Relaxed structures: AlB3P4

In AlB3P4, one P atom in 16 (site 3 of 4) was replaced by N, S or Sb. All runs used one cell of 32 atoms, in which the atoms and the lattice relaxed.

AlB3P4 (R3m), relaxed in r2SCANh:
{"group": "R3m", "cell": {"a": 3.348, "c": 33.715}, "sites": [["Al", "3a", 0, 0, 0.251], ["B", "3a", 0, 0, 0.0069], ["B", "3a", 0, 0, 0.4939], ["B", "3a", 0, 0, 0.7505], ["P", "3a", 0, 0, 0.0651], ["P", "3a", 0, 0, 0.3214], ["P", "3a", 0, 0, 0.5523], ["P", "3a", 0, 0, 0.8088]]}

AlB3P4 (R3m), relaxed in HSE06:
{"group": "R3m", "cell": {"a": 3.343, "c": 33.691}, "sites": [["Al", "3a", 0, 0, 0.251], ["B", "3a", 0, 0, 0.0069], ["B", "3a", 0, 0, 0.4938], ["B", "3a", 0, 0, 0.7505], ["P", "3a", 0, 0, 0.0652], ["P", "3a", 0, 0, 0.3216], ["P", "3a", 0, 0, 0.5522], ["P", "3a", 0, 0, 0.8088]]}

N substituting for P (site 3 of 4) in AlB3P4 (R3m), 1 in 16, relaxed in r2SCAN:
{"group": "R3m", "cell": {"a": 6.638, "c": 33.115}, "sites": [["Al", "3a", 0, 0, 0.7484], ["Al", "9b", 0.1866, 0.3732, 0.0869], ["B", "3a", 0, 0, 0.2494], ["B", "3a", 0, 0, 0.4962], ["B", "3a", 0, 0, 0.9959], ["B", "9b", 0.0014, 0.5007, 0.9937], ["B", "9b", 0.0018, 0.5009, 0.5056], ["B", "9b", 0.0041, 0.502, 0.2487], ["N", "3a", 0, 0, 0.4464], ["P", "3a", 0, 0, 0.1908], ["P", "3a", 0, 0, 0.6784], ["P", "3a", 0, 0, 0.9348], ["P", "9b", 0.0002, 0.5001, 0.9348], ["P", "9b", 0.003, 0.5015, 0.1889], ["P", "9b", 0.1683, 0.3367, 0.7803], ["P", "9b", 0.1693, 0.3385, 0.0142]]}

N substituting for P (site 3 of 4) in AlB3P4 (R3m), 1 in 16, relaxed in PBEsol:
{"group": "R3m", "cell": {"a": 6.603, "c": 33.066}, "sites": [["Al", "3a", 0, 0, 0.7482], ["Al", "9b", 0.1873, 0.3747, 0.0866], ["B", "3a", 0, 0, 0.2495], ["B", "3a", 0, 0, 0.4963], ["B", "3a", 0, 0, 0.9958], ["B", "9b", 0.0014, 0.5007, 0.9935], ["B", "9b", 0.0015, 0.5008, 0.506], ["B", "9b", 0.0038, 0.5019, 0.2487], ["N", "3a", 0, 0, 0.4474], ["P", "3a", 0, 0, 0.191], ["P", "3a", 0, 0, 0.678], ["P", "3a", 0, 0, 0.9347], ["P", "9b", 0.0002, 0.5001, 0.9346], ["P", "9b", 0.0037, 0.5019, 0.189], ["P", "9b", 0.1688, 0.3376, 0.7808], ["P", "9b", 0.1693, 0.3386, 0.0138]]}

N substituting for P (site 3 of 4) in AlB3P4 (R3m), 1 in 16, relaxed in r2SCANh:
{"group": "R3m", "cell": {"a": 6.628, "c": 33.062}, "sites": [["Al", "3a", 0, 0, 0.2516], ["Al", "9b", 0.0398, 0.5199, 0.2464], ["B", "3a", 0, 0, 0.0041], ["B", "3a", 0, 0, 0.5038], ["B", "3a", 0, 0, 0.7506], ["B", "9b", 0.1674, 0.3348, 0.3396], ["B", "9b", 0.1676, 0.3351, 0.8277], ["B", "9b", 0.1687, 0.3374, 0.0846], ["N", "3a", 0, 0, 0.5537], ["P", "3a", 0, 0, 0.0652], ["P", "3a", 0, 0, 0.3216], ["P", "3a", 0, 0, 0.8092], ["P", "9b", 0.0033, 0.5017, 0.553], ["P", "9b", 0.0052, 0.5026, 0.3191], ["P", "9b", 0.1668, 0.3336, 0.3986], ["P", "9b", 0.1682, 0.3364, 0.1444]]}

N substituting for P (site 3 of 4) in AlB3P4 (R3m), 1 in 16, relaxed in HSE06:
{"group": "R3m", "cell": {"a": 6.617, "c": 33.051}, "sites": [["Al", "3a", 0, 0, 0.7483], ["Al", "9b", 0.1868, 0.3736, 0.0869], ["B", "3a", 0, 0, 0.2494], ["B", "3a", 0, 0, 0.4962], ["B", "3a", 0, 0, 0.9959], ["B", "9b", 0.0015, 0.5007, 0.9936], ["B", "9b", 0.0018, 0.5009, 0.5058], ["B", "9b", 0.004, 0.502, 0.2487], ["N", "3a", 0, 0, 0.4467], ["P", "3a", 0, 0, 0.1908], ["P", "3a", 0, 0, 0.6782], ["P", "3a", 0, 0, 0.9348], ["P", "9b", 0.0003, 0.5001, 0.9347], ["P", "9b", 0.0033, 0.5016, 0.189], ["P", "9b", 0.1683, 0.3367, 0.7805], ["P", "9b", 0.1693, 0.3386, 0.014]]}

S substituting for P (site 3 of 4) in AlB3P4 (R3m), 1 in 16, relaxed in r2SCAN:
{"group": "R3m", "cell": {"a": 6.653, "c": 33.977}, "sites": [["Al", "3a", 0, 0, 0.252], ["Al", "9b", 0.1696, 0.3392, 0.5852], ["B", "3a", 0, 0, 0.0072], ["B", "3a", 0, 0, 0.4919], ["B", "3a", 0, 0, 0.7505], ["B", "9b", 0, 0.5, 0.0072], ["B", "9b", 0.0005, 0.5003, 0.4937], ["B", "9b", 0.167, 0.3339, 0.0839], ["P", "3a", 0, 0, 0.0652], ["P", "3a", 0, 0, 0.3217], ["P", "3a", 0, 0, 0.8085], ["P", "9b", 0.0006, 0.5003, 0.3216], ["P", "9b", 0.001, 0.5005, 0.8085], ["P", "9b", 0.1668, 0.3336, 0.3985], ["P", "9b", 0.1677, 0.3355, 0.8851], ["S", "3a", 0, 0, 0.552]]}

S substituting for P (site 3 of 4) in AlB3P4 (R3m), 1 in 16, relaxed in PBEsol:
{"group": "R3m", "cell": {"a": 6.609, "c": 33.954}, "sites": [["Al", "3a", 0, 0, 0.7476], ["Al", "9b", 0.0045, 0.5022, 0.7479], ["B", "3a", 0, 0, 0.2495], ["B", "3a", 0, 0, 0.508], ["B", "3a", 0, 0, 0.9927], ["B", "9b", 0, 0.5, 0.9926], ["B", "9b", 0.0005, 0.5002, 0.2495], ["B", "9b", 0.167, 0.3339, 0.8399], ["P", "3a", 0, 0, 0.1917], ["P", "3a", 0, 0, 0.6778], ["P", "3a", 0, 0, 0.9347], ["P", "9b", 0.0003, 0.5001, 0.9347], ["P", "9b", 0.0023, 0.5011, 0.4488], ["P", "9b", 0.167, 0.334, 0.0113], ["P", "9b", 0.1673, 0.3346, 0.525], ["S", "3a", 0, 0, 0.4493]]}

S substituting for P (site 3 of 4) in AlB3P4 (R3m), 1 in 16, relaxed in HSE06:
{"group": "R3m", "cell": {"a": 6.629, "c": 33.917}, "sites": [["Al", "3a", 0, 0, 0.7479], ["Al", "9b", 0.0107, 0.5053, 0.7481], ["B", "3a", 0, 0, 0.2495], ["B", "3a", 0, 0, 0.5071], ["B", "3a", 0, 0, 0.9928], ["B", "9b", 0.001, 0.5005, 0.2494], ["B", "9b", 0.1667, 0.3334, 0.3261], ["B", "9b", 0.1667, 0.3334, 0.84], ["P", "3a", 0, 0, 0.1916], ["P", "3a", 0, 0, 0.678], ["P", "3a", 0, 0, 0.9344], ["P", "9b", 0.0002, 0.5001, 0.9348], ["P", "9b", 0.0037, 0.5019, 0.4488], ["P", "9b", 0.1669, 0.3339, 0.0116], ["P", "9b", 0.167, 0.334, 0.5248], ["S", "3a", 0, 0, 0.4477]]}

Sb substituting for P (site 3 of 4) in AlB3P4 (R3m), 1 in 16, relaxed in r2SCAN:
{"group": "R3m", "cell": {"a": 6.592, "c": 35.035}, "sites": [["Al", "3a", 0, 0, 0.7509], ["Al", "9b", 0.0706, 0.5353, 0.7424], ["B", "3a", 0, 0, 0.2505], ["B", "3a", 0, 0, 0.5099], ["B", "3a", 0, 0, 0.9898], ["B", "9b", 0.0001, 0.5, 0.2498], ["B", "9b", 0.0007, 0.5004, 0.509], ["B", "9b", 0.1673, 0.3346, 0.3248], ["P", "3a", 0, 0, 0.1938], ["P", "3a", 0, 0, 0.6784], ["P", "3a", 0, 0, 0.9343], ["P", "9b", 0.0002, 0.5001, 0.4525], ["P", "9b", 0.0005, 0.5002, 0.1937], ["P", "9b", 0.1671, 0.3341, 0.0086], ["P", "9b", 0.1677, 0.3354, 0.2684], ["Sb", "3a", 0, 0, 0.4448]]}

Sb substituting for P (site 3 of 4) in AlB3P4 (R3m), 1 in 16, relaxed in PBEsol:
{"group": "R3m", "cell": {"a": 6.538, "c": 35.054}, "sites": [["Al", "3a", 0, 0, 0.2503], ["Al", "9b", 0.2007, 0.4013, 0.5914], ["B", "3a", 0, 0, 0.01], ["B", "3a", 0, 0, 0.4893], ["B", "3a", 0, 0, 0.7496], ["B", "9b", 0.0003, 0.5002, 0.7501], ["B", "9b", 0.0017, 0.5008, 0.0088], ["B", "9b", 0.1669, 0.3338, 0.8241], ["P", "3a", 0, 0, 0.0655], ["P", "3a", 0, 0, 0.3222], ["P", "3a", 0, 0, 0.8061], ["P", "9b", 0.0002, 0.5001, 0.806], ["P", "9b", 0.0012, 0.5006, 0.3251], ["P", "9b", 0.0018, 0.5009, 0.0651], ["P", "9b", 0.1673, 0.3345, 0.8804], ["Sb", "3a", 0, 0, 0.5538]]}

Sb substituting for P (site 3 of 4) in AlB3P4 (R3m), 1 in 16, relaxed in HSE06:
{"group": "R3m", "cell": {"a": 6.576, "c": 34.905}, "sites": [["Al", "3a", 0, 0, 0.7505], ["Al", "9b", 0.0693, 0.5347, 0.7426], ["B", "3a", 0, 0, 0.2504], ["B", "3a", 0, 0, 0.5101], ["B", "3a", 0, 0, 0.99], ["B", "9b", 0.0007, 0.5003, 0.5089], ["B", "9b", 0.1667, 0.3334, 0.5832], ["B", "9b", 0.1673, 0.3346, 0.3249], ["P", "3a", 0, 0, 0.1936], ["P", "3a", 0, 0, 0.6782], ["P", "3a", 0, 0, 0.9343], ["P", "9b", 0.0003, 0.5002, 0.1936], ["P", "9b", 0.0019, 0.5009, 0.4524], ["P", "9b", 0.1669, 0.3337, 0.0086], ["P", "9b", 0.1676, 0.3353, 0.2684], ["Sb", "3a", 0, 0, 0.4452]]}
